Relaxed structures: AgSbCl4

In AgSbCl4, every Sb atom was replaced by As or Bi. Each began in the structure of AgSbCl4, and the atoms and the lattice relaxed within its symmetry.

AgSbCl4 (P-1), unstable to distortion according to a learned potential, relaxed in PBE+D3(BJ) (VASP):
{"group": "P-1", "cell": {"a": 3.35, "b": 6.634, "c": 7.269, "alpha": 100.95, "beta": 101.72, "gamma": 104.19}, "sites": [["Ag", "1b", 0, 0, 0.5], ["Cl", "2i", 0.2103, 0.7201, 0.6767], ["Cl", "2i", 0.4638, 0.7191, 0.1941], ["Sb", "1d", 0.5, 0, 0]]}

AgAsCl4 (P-1), held on the lattice of AgSbCl4, relaxed in PBE+D3(BJ) (VASP):
{"group": "P-1", "cell": {"a": 3.35, "b": 6.633, "c": 7.268, "alpha": 100.95, "beta": 101.71, "gamma": 104.19}, "sites": [["Ag", "1b", 0, 0, 0.5], ["As", "1d", 0.5, 0, 0], ["Cl", "2i", 0.1701, 0.7318, 0.6869], ["Cl", "2i", 0.4987, 0.7326, 0.193]]}
